BeMnO2 (I-42d)

BeMnO2 was built from BeCdO2 (I-42d) by replacing Cd by Mn.

Method
The geometry is from HSE06 (VASP, 520 eV cutoff) under symmetry constraints. Single-point runs followed with r2SCAN+SOC (VASP). Values from r2SCAN (VASP) follow a separate relaxation.

Computing times, on virtual CPUs of a shared Intel Xeon server
Method | k-points | One run
HSE06 (VASP) | 3×3×3 | not given
r2SCAN (VASP) | 7×7×7 | not given
mBJ (VASP) | 7×7×7 | not given
r2SCAN+SOC (VASP) | 7×7×7 | not given
TM (VASP) | 7×7×7 | not given
RS-DDH (VASP) | 4×4×4 | not given
PBEsol+DMFT (w2dynamics) | 12×12×12 | 5.5 min on 8 CPUs
One run is the wall time to compute the 8-atom cell from scratch, at fixed geometry with those k-points, plus any analysis of its bands, orbitals and charges, which differs between methods. One run of RS-DDH (VASP) leaves out the run for its permittivity. Semilocal runs correct the energies, forces and stresses of HSE06 (VASP) for a coarse k-mesh, and a single run's time leaves them out. DMFT's k-points and times are for primitive cells, which can have fewer atoms, and one run covers its bands and all the iterations of its loop.

The formation energy's elemental references include antiferromagnetic fcc Mn. The HSE06 k-mesh is coarse, which can put its gap about 0.1 eV off. Bulk BeMnO2 was computed with parallel spins. At its relaxed geometry under PBEsol, the lower of two antiparallel starts ends about 435 meV per magnetic atom lower, so the moment, gap and stability given are not the ground state's.

Structure
The crystal is tetragonal (I-42d). Its primitive cell in extended XYZ format, in Å:
8
Lattice="-2.2185 2.2185 3.9039 2.2185 -2.2185 3.9039 2.2185 2.2185 -3.9039" pbc="T T T"
Be 2.218 0 1.952
Be 0 0 3.904
O 1.109 0.773 2.928
O 2.991 1.109 0.976
O 1.109 1.445 -0.976
O -0.773 1.109 4.88
Mn 0 2.218 1.952
Mn 0 0 0

Properties
Property | Method and value
Band gap (eV) | HSE06 gives 2.91, r2SCAN gives 1.39, r2SCAN+SOC gives 1.40
Formation energy (eV/atom) | HSE06 gives −2.308, r2SCAN gives −2.357
Spin moment per atom (μB) | HSE06 gives 1.25, r2SCAN gives 1.25, r2SCAN+SOC gives 1.25
Volume per atom (Å³) | HSE06 gives 9.61, r2SCAN gives 9.60
Bulk modulus (GPa) | HSE06 gives 163, r2SCAN gives 164
Harmonic-mean electron mass (m_e) | r2SCAN gives 0.384

In HSE06 the conduction edge is mainly Mn s and O s. PBEsol in the program VASP disagrees on the band gap, giving 0.63 eV. Dynamical mean-field theory (PBEsol+DMFT in w2dynamics; U = 6.8 eV and J = 0.76 eV on Mn d; a static U of 8 eV on O p) describes the paramagnet at 600 K. Such results depend on U and J, and a gap is typically 0.6 eV off. The paramagnet is an insulator, whose gap is set by a wide band with few states. It has a gap of about 4.1 eV and unscreened d moments of up to 4.8 μB.

Stability
At 0 K, PBEsol in the program VASP finds no imaginary vibration at the zone centre.